Relaxed structures: ZnPd2Cu

In ZnPd2Cu, every Zn atom was replaced by Al, Mn, Ga or Cd. Each began in the structure of ZnPd2Cu, and the atoms and the lattice relaxed within its symmetry.

ZnPd2Cu (Fm-3m), relaxed in AM05 (VASP):
{"group": "Fm-3m", "cell": {"a": 5.965}, "sites": [["Cu", "4b", 0, 0, 0.5], ["Pd", "8c", 0.25, 0.25, 0.25], ["Zn", "4a", 0, 0, 0]]}

ZnPd2Cu (Fm-3m), relaxed in r2SCAN+rVV10 (our DFT code):
{"group": "Fm-3m", "cell": {"a": 5.974}, "sites": [["Cu", "4b", 0, 0, 0.5], ["Pd", "8c", 0.25, 0.25, 0.25], ["Zn", "4a", 0, 0, 0]]}

ZnPd2Cu (Fm-3m), relaxed in LDA (SIESTA):
{"group": "Fm-3m", "cell": {"a": 5.892}, "sites": [["Cu", "4b", 0, 0, 0.5], ["Pd", "8c", 0.25, 0.25, 0.25], ["Zn", "4a", 0, 0, 0]]}

AlPd2Cu (Fm-3m), unstable to distortion according to a learned potential, relaxed in r2SCAN+rVV10 (our DFT code):
{"group": "Fm-3m", "cell": {"a": 5.991}, "sites": [["Al", "4a", 0, 0, 0], ["Cu", "4b", 0, 0, 0.5], ["Pd", "8c", 0.25, 0.25, 0.25]]}

AlPd2Cu (Fm-3m), unstable to distortion according to a learned potential, relaxed in HSE06 (our DFT code):
{"group": "Fm-3m", "cell": {"a": 6.029}, "sites": [["Al", "4a", 0, 0, 0], ["Cu", "4b", 0, 0, 0.5], ["Pd", "8c", 0.25, 0.25, 0.25]]}

AlPd2Cu (Fm-3m), unstable to distortion according to a learned potential, relaxed in LDA (SIESTA):
{"group": "Fm-3m", "cell": {"a": 5.926}, "sites": [["Al", "4a", 0, 0, 0], ["Cu", "4b", 0, 0, 0.5], ["Pd", "8c", 0.25, 0.25, 0.25]]}

MnPd2Cu (Fm-3m), spin-polarized, relaxed in r2SCAN (our DFT code):
{"group": "Fm-3m", "cell": {"a": 6.079}, "sites": [["Cu", "4b", 0, 0, 0.5], ["Mn", "4a", 0, 0, 0], ["Pd", "8c", 0.25, 0.25, 0.25]]}

MnPd2Cu (Fm-3m), spin-polarized, relaxed in r2SCAN+rVV10 (our DFT code):
{"group": "Fm-3m", "cell": {"a": 6.051}, "sites": [["Cu", "4b", 0, 0, 0.5], ["Mn", "4a", 0, 0, 0], ["Pd", "8c", 0.25, 0.25, 0.25]]}

MnPd2Cu (Fm-3m), spin-polarized, relaxed in HSE06 (our DFT code):
{"group": "Fm-3m", "cell": {"a": 6.139}, "sites": [["Cu", "4b", 0, 0, 0.5], ["Mn", "4a", 0, 0, 0], ["Pd", "8c", 0.25, 0.25, 0.25]]}

MnPd2Cu (Fm-3m), spin-polarized, relaxed in LDA (SIESTA):
{"group": "Fm-3m", "cell": {"a": 5.937}, "sites": [["Cu", "4b", 0, 0, 0.5], ["Mn", "4a", 0, 0, 0], ["Pd", "8c", 0.25, 0.25, 0.25]]}

GaPd2Cu (Fm-3m), unstable to distortion according to a learned potential, relaxed in r2SCAN (our DFT code):
{"group": "Fm-3m", "cell": {"a": 6.03}, "sites": [["Cu", "4b", 0, 0, 0.5], ["Ga", "4a", 0, 0, 0], ["Pd", "8c", 0.25, 0.25, 0.25]]}

GaPd2Cu (Fm-3m), unstable to distortion according to a learned potential, relaxed in PBEsol (our DFT code):
{"group": "Fm-3m", "cell": {"a": 5.999}, "sites": [["Cu", "4b", 0, 0, 0.5], ["Ga", "4a", 0, 0, 0], ["Pd", "8c", 0.25, 0.25, 0.25]]}

GaPd2Cu (Fm-3m), unstable to distortion according to a learned potential, relaxed in r2SCAN+rVV10 (our DFT code):
{"group": "Fm-3m", "cell": {"a": 6.005}, "sites": [["Cu", "4b", 0, 0, 0.5], ["Ga", "4a", 0, 0, 0], ["Pd", "8c", 0.25, 0.25, 0.25]]}

GaPd2Cu (Fm-3m), unstable to distortion according to a learned potential, relaxed in HSE06 (our DFT code):
{"group": "Fm-3m", "cell": {"a": 6.051}, "sites": [["Cu", "4b", 0, 0, 0.5], ["Ga", "4a", 0, 0, 0], ["Pd", "8c", 0.25, 0.25, 0.25]]}

GaPd2Cu (Fm-3m), unstable to distortion according to a learned potential, relaxed in LDA (SIESTA):
{"group": "Fm-3m", "cell": {"a": 5.939}, "sites": [["Cu", "4b", 0, 0, 0.5], ["Ga", "4a", 0, 0, 0], ["Pd", "8c", 0.25, 0.25, 0.25]]}

CdPd2Cu (Fm-3m), relaxed in PBEsol (our DFT code):
{"group": "Fm-3m", "cell": {"a": 6.182}, "sites": [["Cd", "4a", 0, 0, 0], ["Cu", "4b", 0, 0, 0.5], ["Pd", "8c", 0.25, 0.25, 0.25]]}

CdPd2Cu (Fm-3m), relaxed in AM05 (VASP):
{"group": "Fm-3m", "cell": {"a": 6.188}, "sites": [["Cd", "4a", 0, 0, 0], ["Cu", "4b", 0, 0, 0.5], ["Pd", "8c", 0.25, 0.25, 0.25]]}

CdPd2Cu (Fm-3m), relaxed in r2SCAN+rVV10 (our DFT code):
{"group": "Fm-3m", "cell": {"a": 6.197}, "sites": [["Cd", "4a", 0, 0, 0], ["Cu", "4b", 0, 0, 0.5], ["Pd", "8c", 0.25, 0.25, 0.25]]}

CdPd2Cu (Fm-3m), relaxed in HSE06 (our DFT code):
{"group": "Fm-3m", "cell": {"a": 6.263}, "sites": [["Cd", "4a", 0, 0, 0], ["Cu", "4b", 0, 0, 0.5], ["Pd", "8c", 0.25, 0.25, 0.25]]}

CdPd2Cu (Fm-3m), relaxed in LDA (SIESTA):
{"group": "Fm-3m", "cell": {"a": 6.115}, "sites": [["Cd", "4a", 0, 0, 0], ["Cu", "4b", 0, 0, 0.5], ["Pd", "8c", 0.25, 0.25, 0.25]]}

CdPd2Cu (Fm-3m), held on the lattice of ZnPd2Cu, relaxed in r2SCAN (our DFT code):
{"group": "Fm-3m", "cell": {"a": 6.001}, "sites": [["Cd", "4a", 0, 0, 0], ["Cu", "4b", 0, 0, 0.5], ["Pd", "8c", 0.25, 0.25, 0.25]]}

CdPd2Cu (Fm-3m), held on the lattice of ZnPd2Cu, relaxed in PBEsol (our DFT code):
{"group": "Fm-3m", "cell": {"a": 5.967}, "sites": [["Cd", "4a", 0, 0, 0], ["Cu", "4b", 0, 0, 0.5], ["Pd", "8c", 0.25, 0.25, 0.25]]}

CdPd2Cu (Fm-3m), held on the lattice of ZnPd2Cu, relaxed in r2SCAN+rVV10 (our DFT code):
{"group": "Fm-3m", "cell": {"a": 5.974}, "sites": [["Cd", "4a", 0, 0, 0], ["Cu", "4b", 0, 0, 0.5], ["Pd", "8c", 0.25, 0.25, 0.25]]}

CdPd2Cu (Fm-3m), held on the lattice of ZnPd2Cu, relaxed in HSE06 (our DFT code):
{"group": "Fm-3m", "cell": {"a": 6.038}, "sites": [["Cd", "4a", 0, 0, 0], ["Cu", "4b", 0, 0, 0.5], ["Pd", "8c", 0.25, 0.25, 0.25]]}

CdPd2Cu (Fm-3m), held on the lattice of ZnPd2Cu, relaxed in LDA (SIESTA):
{"group": "Fm-3m", "cell": {"a": 5.892}, "sites": [["Cd", "4a", 0, 0, 0], ["Cu", "4b", 0, 0, 0.5], ["Pd", "8c", 0.25, 0.25, 0.25]]}
